Relaxed structures: Cu2HgSnTe4

In Cu2HgSnTe4, one Hg atom in 4 was replaced by Zr or Re. All runs used one cell of 32 atoms, in which the atoms and the lattice relaxed.

Cu2HgSnTe4 (I-42m), relaxed in r2SCAN+D3(BJ):
{"group": "I-42m", "cell": {"a": 6.223, "c": 12.278}, "sites": [["Cu", "4d", 0, 0.5, 0.25], ["Hg", "2a", 0, 0, 0], ["Sn", "2b", 0, 0, 0.5], ["Te", "8i", 0.2474, 0.2474, 0.6425]]}

Cu2HgSnTe4 (I-42m), relaxed in HISS:
{"group": "I-42m", "cell": {"a": 6.243, "c": 12.313}, "sites": [["Cu", "4d", 0, 0.5, 0.25], ["Hg", "2a", 0, 0, 0], ["Sn", "2b", 0, 0, 0.5], ["Te", "8i", 0.2454, 0.2454, 0.6386]]}

Zr substituting for Hg in Cu2HgSnTe4 (I-42m), 1 in 4, spin-polarized, relaxed in r2SCAN:
{"group": "I-4m2", "cell": {"a": 8.893, "c": 24.764}, "sites": [["Cu", "16j", 0.247, 0.2526, 0.6263], ["Hg", "2b", 0, 0, 0.5], ["Hg", "2c", 0, 0.5, 0.25], ["Hg", "2d", 0, 0.5, 0.75], ["Sn", "4e", 0, 0, 0.2524], ["Sn", "4f", 0, 0.5, 0.0001], ["Te", "8i", 0, 0.24, 0.0715], ["Te", "8i", 0, 0.2466, 0.8192], ["Te", "8i", 0, 0.2515, 0.3224], ["Te", "8i", 0, 0.252, 0.5722], ["Zr", "2a", 0, 0, 0]]}

Zr substituting for Hg in Cu2HgSnTe4 (I-42m), 1 in 4, spin-polarized, relaxed in PBEsol:
{"group": "I-4m2", "cell": {"a": 8.809, "c": 24.526}, "sites": [["Cu", "16j", 0.2474, 0.2526, 0.6262], ["Hg", "2b", 0, 0, 0.5], ["Hg", "2c", 0, 0.5, 0.25], ["Hg", "2d", 0, 0.5, 0.75], ["Sn", "4e", 0, 0, 0.2524], ["Sn", "4f", 0, 0.5, 0.0004], ["Te", "8i", 0, 0.2385, 0.0724], ["Te", "8i", 0, 0.2483, 0.82], ["Te", "8i", 0, 0.2505, 0.5726], ["Te", "8i", 0, 0.2531, 0.3231], ["Zr", "2a", 0, 0, 0]]}

Zr substituting for Hg in Cu2HgSnTe4 (I-42m), 1 in 4, spin-polarized, relaxed in r2SCAN+D3(BJ):
{"group": "I-4m2", "cell": {"a": 8.837, "c": 24.593}, "sites": [["Cu", "16j", 0.2472, 0.2526, 0.6262], ["Hg", "2b", 0, 0, 0.5], ["Hg", "2c", 0, 0.5, 0.25], ["Hg", "2d", 0, 0.5, 0.75], ["Sn", "4e", 0, 0, 0.2524], ["Sn", "4f", 0, 0.5, 0.0003], ["Te", "8i", 0, 0.2406, 0.0717], ["Te", "8i", 0, 0.2468, 0.8193], ["Te", "8i", 0, 0.2517, 0.3225], ["Te", "8i", 0, 0.2519, 0.5721], ["Zr", "2a", 0, 0, 0]]}

Re substituting for Hg in Cu2HgSnTe4 (I-42m), 1 in 4, spin-polarized, relaxed in r2SCAN:
{"group": "I-4m2", "cell": {"a": 8.84, "c": 24.592}, "sites": [["Cu", "16j", 0.2439, 0.2483, 0.8756], ["Hg", "2b", 0, 0, 0.5], ["Hg", "2c", 0, 0.5, 0.25], ["Hg", "2d", 0, 0.5, 0.75], ["Re", "2a", 0, 0, 0], ["Sn", "4e", 0, 0, 0.2553], ["Sn", "4f", 0, 0.5, 0.0025], ["Te", "8i", 0, 0.2207, 0.0669], ["Te", "8i", 0, 0.2449, 0.8188], ["Te", "8i", 0, 0.2553, 0.5712], ["Te", "8i", 0, 0.2564, 0.3255]]}

Re substituting for Hg in Cu2HgSnTe4 (I-42m), 1 in 4, spin-polarized, relaxed in PBEsol:
{"group": "I-4m2", "cell": {"a": 8.764, "c": 24.351}, "sites": [["Cu", "16j", 0.2444, 0.2485, 0.8757], ["Hg", "2b", 0, 0, 0.5], ["Hg", "2c", 0, 0.5, 0.25], ["Hg", "2d", 0, 0.5, 0.75], ["Re", "2a", 0, 0, 0], ["Sn", "4e", 0, 0, 0.2551], ["Sn", "4f", 0, 0.5, 0.0032], ["Te", "8i", 0, 0.22, 0.0677], ["Te", "8i", 0, 0.2467, 0.8197], ["Te", "8i", 0, 0.2544, 0.5714], ["Te", "8i", 0, 0.2579, 0.3263]]}

Re substituting for Hg in Cu2HgSnTe4 (I-42m), 1 in 4, spin-polarized, relaxed in r2SCAN+D3(BJ):
{"group": "I-4m2", "cell": {"a": 8.778, "c": 24.454}, "sites": [["Cu", "16j", 0.2441, 0.2482, 0.8756], ["Hg", "2b", 0, 0, 0.5], ["Hg", "2c", 0, 0.5, 0.25], ["Hg", "2d", 0, 0.5, 0.75], ["Re", "2a", 0, 0, 0], ["Sn", "4e", 0, 0, 0.2554], ["Sn", "4f", 0, 0.5, 0.0028], ["Te", "8i", 0, 0.2213, 0.0672], ["Te", "8i", 0, 0.245, 0.8188], ["Te", "8i", 0, 0.2554, 0.5712], ["Te", "8i", 0, 0.2569, 0.3255]]}
